Relaxed structures: IrNi3Ge2Si2

A uniaxial stress strained IrNi3Ge2Si2 along [001]. Positive strain is tensile. Indices refer to the conventional cell of the ordered crystal (Pm). The atoms and the rest of the lattice relaxed, so that the only stress is the imposed one.

IrNi3Ge2Si2 (Pm), relaxed in r2SCAN (VASP):
{"group": "Pm", "cell": {"a": 5.276, "b": 3.414, "c": 5.891, "beta": 90.42}, "sites": [["Ge", "1b", 0.3207, 0.5, 0.9096], ["Ge", "1b", 0.8116, 0.5, 0.5868], ["Ir", "1b", 0.9946, 0.5, 0.1936], ["Ni", "1a", 0.0015, 0, 0.8061], ["Ni", "1a", 0.505, 0, 0.6923], ["Ni", "1b", 0.493, 0.5, 0.3046], ["Si", "1a", 0.1892, 0, 0.4287], ["Si", "1a", 0.6842, 0, 0.0783]]}

IrNi3Ge2Si2 (Pm), -2.4% uniaxial strain along [001], relaxed in r2SCAN (VASP):
{"group": "Pm", "cell": {"a": 5.286, "b": 3.46, "c": 5.75, "beta": 90.39}, "sites": [["Ge", "1b", 0.3224, 0.5, 0.9054], ["Ge", "1b", 0.8126, 0.5, 0.5918], ["Ir", "1b", 0.9935, 0.5, 0.1919], ["Ni", "1a", 0.0027, 0, 0.8077], ["Ni", "1a", 0.5063, 0, 0.6897], ["Ni", "1b", 0.4921, 0.5, 0.306], ["Si", "1a", 0.1874, 0, 0.4254], ["Si", "1a", 0.683, 0, 0.0821]]}

IrNi3Ge2Si2 (Pm), -2.4% uniaxial strain along [001], relaxed in PBEsol (VASP):
{"group": "Pm", "cell": {"a": 5.274, "b": 3.463, "c": 5.705, "beta": 90.32}, "sites": [["Ge", "1b", 0.3223, 0.5, 0.9019], ["Ge", "1b", 0.8136, 0.5, 0.5946], ["Ir", "1b", 0.9918, 0.5, 0.1904], ["Ni", "1a", 0.0045, 0, 0.8097], ["Ni", "1a", 0.5085, 0, 0.6874], ["Ni", "1b", 0.4902, 0.5, 0.308], ["Si", "1a", 0.188, 0, 0.4233], ["Si", "1a", 0.6812, 0, 0.0847]]}

IrNi3Ge2Si2 (Pm), -1.2% uniaxial strain along [001], relaxed in r2SCAN (VASP):
{"group": "Pm", "cell": {"a": 5.28, "b": 3.437, "c": 5.821, "beta": 90.4}, "sites": [["Ge", "1b", 0.3215, 0.5, 0.9074], ["Ge", "1b", 0.8121, 0.5, 0.5893], ["Ir", "1b", 0.994, 0.5, 0.1928], ["Ni", "1a", 0.0021, 0, 0.8068], ["Ni", "1a", 0.5057, 0, 0.6911], ["Ni", "1b", 0.4926, 0.5, 0.3053], ["Si", "1a", 0.1883, 0, 0.4271], ["Si", "1a", 0.6836, 0, 0.0802]]}

IrNi3Ge2Si2 (Pm), -1.2% uniaxial strain along [001], relaxed in PBEsol (VASP):
{"group": "Pm", "cell": {"a": 5.271, "b": 3.436, "c": 5.775, "beta": 90.35}, "sites": [["Ge", "1b", 0.3216, 0.5, 0.9044], ["Ge", "1b", 0.8133, 0.5, 0.5915], ["Ir", "1b", 0.9924, 0.5, 0.1909], ["Ni", "1a", 0.0037, 0, 0.809], ["Ni", "1a", 0.5078, 0, 0.6888], ["Ni", "1b", 0.4907, 0.5, 0.3076], ["Si", "1a", 0.1888, 0, 0.4254], ["Si", "1a", 0.6818, 0, 0.0825]]}

IrNi3Ge2Si2 (Pm), +1.2% uniaxial strain along [001], relaxed in r2SCAN (VASP):
{"group": "Pm", "cell": {"a": 5.274, "b": 3.39, "c": 5.962, "beta": 90.43}, "sites": [["Ge", "1b", 0.3199, 0.5, 0.9116], ["Ge", "1b", 0.811, 0.5, 0.5845], ["Ir", "1b", 0.9952, 0.5, 0.1946], ["Ni", "1a", 0.0008, 0, 0.8054], ["Ni", "1a", 0.5044, 0, 0.6935], ["Ni", "1b", 0.4936, 0.5, 0.3037], ["Si", "1a", 0.1903, 0, 0.4302], ["Si", "1a", 0.6848, 0, 0.0765]]}

IrNi3Ge2Si2 (Pm), +1.2% uniaxial strain along [001], relaxed in PBEsol (VASP):
{"group": "Pm", "cell": {"a": 5.274, "b": 3.379, "c": 5.915, "beta": 90.37}, "sites": [["Ge", "1b", 0.3198, 0.5, 0.909], ["Ge", "1b", 0.8123, 0.5, 0.5862], ["Ir", "1b", 0.9937, 0.5, 0.1926], ["Ni", "1a", 0.0021, 0, 0.8075], ["Ni", "1a", 0.5063, 0, 0.691], ["Ni", "1b", 0.492, 0.5, 0.3064], ["Si", "1a", 0.1908, 0, 0.4291], ["Si", "1a", 0.6829, 0, 0.0781]]}

IrNi3Ge2Si2 (Pm), +2.4% uniaxial strain along [001], relaxed in r2SCAN (VASP):
{"group": "Pm", "cell": {"a": 5.269, "b": 3.368, "c": 6.033, "beta": 90.43}, "sites": [["Ge", "1b", 0.3189, 0.5, 0.9135], ["Ge", "1b", 0.8102, 0.5, 0.5826], ["Ir", "1b", 0.9958, 0.5, 0.1958], ["Ni", "1a", 0.0003, 0, 0.8044], ["Ni", "1a", 0.5037, 0, 0.6948], ["Ni", "1b", 0.4942, 0.5, 0.3027], ["Si", "1a", 0.1915, 0, 0.4315], ["Si", "1a", 0.6855, 0, 0.0747]]}

IrNi3Ge2Si2 (Pm), +2.4% uniaxial strain along [001], relaxed in PBEsol (VASP):
{"group": "Pm", "cell": {"a": 5.273, "b": 3.353, "c": 5.985, "beta": 90.37}, "sites": [["Ge", "1b", 0.3188, 0.5, 0.911], ["Ge", "1b", 0.8116, 0.5, 0.584], ["Ir", "1b", 0.9944, 0.5, 0.1936], ["Ni", "1a", 0.0013, 0, 0.8068], ["Ni", "1a", 0.5055, 0, 0.692], ["Ni", "1b", 0.4927, 0.5, 0.3057], ["Si", "1a", 0.192, 0, 0.4307], ["Si", "1a", 0.6835, 0, 0.0762]]}

IrNi3Ge2Si2 (Pm), +2.4% uniaxial strain along [001], other dimensions held, relaxed in r2SCAN (VASP):
{"group": "Pm", "cell": {"a": 5.275, "b": 3.414, "c": 6.033, "beta": 90.43}, "sites": [["Ge", "1b", 0.3184, 0.5, 0.9125], ["Ge", "1b", 0.8097, 0.5, 0.5838], ["Ir", "1b", 0.9961, 0.5, 0.1964], ["Ni", "1a", 0.503, 0, 0.6956], ["Ni", "1a", 0, 0, 0.8042], ["Ni", "1b", 0.4945, 0.5, 0.3016], ["Si", "1a", 0.1913, 0, 0.4296], ["Si", "1a", 0.6871, 0, 0.0764]]}

IrNi3Ge2Si2 (Pm), +2.4% uniaxial strain along [001], other dimensions held, relaxed in PBEsol (VASP):
{"group": "Pm", "cell": {"a": 5.271, "b": 3.408, "c": 5.985, "beta": 90.37}, "sites": [["Ge", "1b", 0.3184, 0.5, 0.9095], ["Ge", "1b", 0.811, 0.5, 0.5858], ["Ir", "1b", 0.9946, 0.5, 0.1943], ["Ni", "1a", 0.0012, 0, 0.8065], ["Ni", "1a", 0.5049, 0, 0.693], ["Ni", "1b", 0.493, 0.5, 0.3044], ["Si", "1a", 0.1919, 0, 0.4282], ["Si", "1a", 0.6851, 0, 0.0783]]}
